Crystal record: SrV2P2O10 (Fdd2)

The starting structure is Materials Project mp-559580.

VASP relaxed the atoms and the lattice in PBE+U, with PBE PAW potentials (O, P, V_pv, Sr_sv), a 520 eV cutoff, Gaussian smearing of 0.05 eV, U = 3.25 eV on V d and 4×4×4 k-points along the computed cell's own vectors. r2SCAN was run once at that geometry, with no U, from the same starting spins. The spins are collinear and spin–orbit coupling is left out, so no moment has an orbital part. An atom's moment is the part within a sphere round it, so the atoms' moments needn't add up to the cell's. In a test, such moments on V to Ni lay typically 0.2 to 0.4 μB from measured ordered moments. In a test, a search of spin orders like the one below ended with antiparallel spins for three in four known antiferromagnets, and with parallel ones for seven in eight ferromagnets.

Computing times, on virtual CPUs of a shared Intel Xeon server
Method | k-points | Work | Runs | Total CPU time
PBE+U (VASP) | 4×4×4 | 1 cell of 30 atoms, relaxed | 4 | 3.9 h
r2SCAN (VASP) | 4×4×4 | 1 cell of 30 atoms, fixed geometry | 1 | 1.9 h
A total includes any relaxation, mostly from another method's geometry, and further runs for band edges, spin states, other properties or references, whose cells and meshes can differ.

The PBE+U formation energy is against the pure elements, each relaxed by the same method but with no U on V. It includes the fitted corrections of Wang et al. (2021) that the Materials Project uses: −0.687 eV for each O and −1.700 eV for each V. In a test on known compounds, such values lay typically 0.05 eV per atom from measured enthalpies, and over 0.18 in one case of ten. It doesn't show whether the crystal is stable against other compounds.

Net spin moment of the 30-atom cell: PBE+U gives 4.00 μB, r2SCAN gives 3.99 μB
Formation energy: PBE+U gives −2.823 eV/atom
Volume: PBE+U gives 11.93 Å³ per atom

In PBE+U the state given has parallel spins, and a gap at the computed k-points. Its spins started with sizes of 3 μB on V. The crystal was first relaxed from a start with parallel spins, and two other patterns of signs were then tried at that geometry. The first state is the one given. The nearest other had antiparallel spins that cancel, and lay within 1 meV per atom of V of it, above or below. So small a difference leaves the true order open. The relaxation kept the symmetry of the atoms and their starting spins. Any distortions of under 0.02 Å were then averaged out.

The crystal is orthorhombic, Fdd2 (No. 43), with a = 11.975 Å, b = 16.229 Å, c = 7.365 Å. These and the sites are of the conventional cell, and the computed one has 30 atoms.

Element | Site | Position | Spin moment in PBE+U (μB) | Spin moment in r2SCAN (μB)
O | 16b | 0.2393, 0.0989, 0.4239 | 0.00 | 0.00
O | 16b | 0.1036, 0.2668, 0.0185 | 0.00 | 0.00
O | 16b | 0.2628, 0.0970, 0.0885 | 0.00 | 0.00
O | 16b | 0.0005, 0.4141, 0.0092 | −0.13 | −0.16
O | 16b | 0.1056, 0.2349, 0.4971 | 0.00 | 0.00
P | 16b | 0.2499, 0.0408, 0.2579 | 0.00 | 0.01
V | 16b | 0.1359, 0.1300, 0.6443 | 1.10 | 1.10
Sr | 8a | 0, 0, 0.0039 | 0.00 | 0.00

The measured lattice constant c is 7.207 Å (Nath et al., 2008; one of 2 reports), while PBE+U gives 7.365 Å. The measured lattice constant a is 11.992 Å at 293 K (Berrah et al., 1999; one of 2 reports), while PBE+U gives 11.975 Å. The measured lattice constant b is 15.924 Å (Nath et al., 2008; one of 2 reports), while PBE+U gives 16.229 Å.